Crystal record: Co6HfZr2Si6 (I4/mmm)

The starting structure is that of Co2ZrSi2 (I4/mmm), with 1/3 of the Zr replaced by Hf in one ordered arrangement.

We optimised the atoms and lattice with plane-wave r2SCAN in our DFT code, keeping the symmetry. For comparison we relaxed it with PBEsol (our DFT code), the machine-learned potential SevenNet-l3i5 and the hybrid HSE06 (our DFT code).

Computing times, on virtual CPUs of a shared AMD EPYC server
Method | k-points | One run
r2SCAN (our DFT code) | 8×8×8 | 68 s on 2 CPUs
r2SCAN (VASP) | 8×8×8 | not given
PBEsol (our DFT code) | 8×8×8 | 79 s on 1 CPU
SCAN+rVV10 (VASP) | 8×8×8 | not given
r2SCAN+rVV10 (our DFT code) | 8×8×8 | 75 s on 1 CPU
HSE06 (our DFT code) | 8×8×8 | 51 s on 16 CPUs
SevenNet-l3i5 | n/a | under 1 s on 1 CPU
One run is the wall time to compute the 15-atom cell from scratch, at fixed geometry with those k-points, plus any analysis of its bands, orbitals and charges, which differs between methods.

The properties listed below are for a state with no moment on Co. HSE06 tends to make a metal's bands too wide and its moments too large, so a GGA is often nearer to measurement. The density of states is a broadened average over interpolated bands, and can be 20% or more from the value at the Fermi level itself.

The crystal is tetragonal (I4/mmm). Its primitive cell in POSCAR format:
Co6HfZr2Si6
1.0
0 -3.7149 0
-3.7149 0 0
1.8575 -1.8575 -14.36
Si Co Zr Hf
6 6 2 1
Direct
0.4595 0.5405 0.0811
0.5405 0.4595 0.9189
0.1255 0.8745 0.749
0.2074 0.7926 0.5851
0.7926 0.2074 0.4149
0.8745 0.1255 0.251
0.9174 0.5826 0.1651
0.4174 0.0826 0.1651
0.5826 0.9174 0.8349
0.0826 0.4174 0.8349
0.25 0.25 0.5
0.75 0.75 0.5
0.3336 0.6664 0.3328
0.6664 0.3336 0.6672
0 0 0

Property | Method and value
Formation energy (eV/atom) | r2SCAN gives −0.739, PBEsol gives −0.871, SevenNet-l3i5 gives −0.814, HSE06 gives −0.658
Bulk modulus (GPa) | PBEsol gives 202, SevenNet-l3i5 gives 188
Density of states within 0.4 eV of E_F (states/eV per atom) | r2SCAN gives 0.49, PBEsol gives 0.56, HSE06 gives 0.29
Shear modulus (GPa) | PBEsol gives 118, SevenNet-l3i5 gives 61

At 0 K, PBEsol finds no imaginary vibration at the zone centre.